Crystal record: NbCo2Cu3Al2 (P3m1)

This crystal was derived from NbIr2Cu3Al2 (P3m1; itself made from IrAl3 by substitution) by replacing Ir by Co.

Method
VASP relaxed the cell in r2SCAN, with PBE PAW potentials (Al, Co, Cu, Nb_sv), a 500 eV cutoff, Gaussian smearing of 0.1 eV. A copy was also relaxed with PBEsol (GPAW) and the machine-learned potential SevenNet-0.

Computing times, on virtual CPUs of a shared Intel Xeon server
Method | k-points | One run
r2SCAN (VASP) | 11×11×5 | not given
r2SCAN (GPAW) | 11×11×5 | 3.3 min on 8 CPUs
PBEsol (GPAW) | 11×11×5 | 1.8 min on 4 CPUs
TM (VASP) | 11×11×5 | not given
SevenNet-0 | n/a | under 1 s on 1 CPU
One run is the wall time to compute the 8-atom cell from scratch, at fixed geometry with those k-points, plus any analysis of its bands, orbitals and charges, which differs between methods.

A machine-learned potential finds that this structure, once disturbed, distorts and gains at least 21 meV per atom. The properties listed below are for a state with no moment on Co. The density of states is a broadened average over interpolated bands, and can be 20% or more from the value at the Fermi level itself.

Structure
The crystal is trigonal (P3m1). Its primitive cell in extended XYZ format, in Å:
8
Lattice="4.0171 0 0 -2.0086 3.4789 0 0 0 7.4895" pbc="T T T"
Al 0 2.319 5.519
Al 0 0 3.251
Cu 0 2.319 2.438
Cu 2.009 1.16 4.224
Cu 2.009 1.16 6.686
Nb 0 0 0.562
Co 2.009 1.16 1.657
Co 0 0 5.62

Properties
Formation energy (eV/atom): r2SCAN gives −0.043, PBEsol gives −0.094, SevenNet-0 gives −0.187
Volume per atom (Å³): r2SCAN gives 13.08, PBEsol gives 13.05, SevenNet-0 gives 13.35
Bulk modulus (GPa): SevenNet-0 gives 160
Density of states at E_F (states/eV per atom): r2SCAN gives 0.65, PBEsol gives 0.70

It has no band gap in r2SCAN.

Stability
At 0 K, SevenNet-0 finds no imaginary vibration in a supercell of 32 atoms.